Relaxed structures: Ge2O3

Sheets with different numbers of (0001) layers were taken from layered Ge2O3, stacked as in the bulk. Each sheet stands free in vacuum, and its atoms and in-plane lattice relaxed.

A sheet of Ge2O3 (R-3), 1 layer, relaxed in r2SCAN+rVV10 (VASP):
10
Lattice="4.8428 0 0 -2.4214 4.194 0 0 0 17.1045" pbc="T T F"
Ge 0 0 6.504
O 1.696 0 7.512
O -0.848 1.469 7.512
O 1.573 2.725 7.512
Ge 2.421 1.398 8.552
Ge 0 2.796 8.552
O 3.147 0 9.593
O 0.848 1.469 9.593
O -1.573 2.725 9.593
Ge 0 0 10.6

A sheet of Ge2O3 (R-3), 1 layer, relaxed in rev-vdW-DF2 (VASP):
10
Lattice="4.9043 0 0 -2.4522 4.2473 0 0 0 17.1045" pbc="T T F"
Ge 0 0 6.497
O 1.729 0 7.5
O -0.865 1.497 7.5
O 1.588 2.75 7.5
Ge 2.452 1.416 8.552
Ge 0 2.832 8.552
O 3.175 0 9.605
O 0.865 1.497 9.605
O -1.588 2.75 9.605
Ge 0 0 10.608

A sheet of Ge2O3 (R-3), 2 layers, relaxed in r2SCAN+rVV10 (VASP):
20
Lattice="4.8424 0 0 -2.4212 4.1936 0 0 0 23.6575" pbc="T T F"
Ge 0 0 6.501
O -0.848 1.47 7.509
O 1.572 2.725 7.509
O -0.725 4.193 7.509
Ge 2.421 1.398 8.548
Ge 0 2.796 8.552
O 3.147 0.002 9.589
O 0.849 1.467 9.589
O 3.267 2.725 9.589
Ge 0 0 10.597
Ge 0 2.796 13.061
O 1.575 0.071 14.068
O 3.993 1.329 14.068
O 1.695 2.794 14.068
Ge 0 0 15.105
Ge 2.421 1.398 15.109
O 3.27 0.071 16.148
O 0.848 1.326 16.148
O 3.146 2.797 16.148
Ge 0 2.796 17.156

A sheet of Ge2O3 (R-3), 2 layers, relaxed in rev-vdW-DF2 (VASP):
20
Lattice="4.9055 0 0 -2.4528 4.2483 0 0 0 23.6575" pbc="T T F"
Ge 0 0 6.454
O -0.864 1.498 7.457
O 1.588 2.751 7.457
O -0.723 4.248 7.457
Ge 2.453 1.416 8.509
Ge 0 2.832 8.51
O 3.176 0.001 9.562
O 0.866 1.497 9.562
O 3.316 2.75 9.562
Ge 0 0 10.565
Ge 0 2.832 13.092
O 1.589 0.082 14.096
O 4.04 1.335 14.096
O 1.729 2.831 14.096
Ge 0 0 15.147
Ge 2.453 1.416 15.149
O 3.318 0.082 16.201
O 0.864 1.334 16.201
O 3.176 2.833 16.201
Ge 0 2.832 17.203
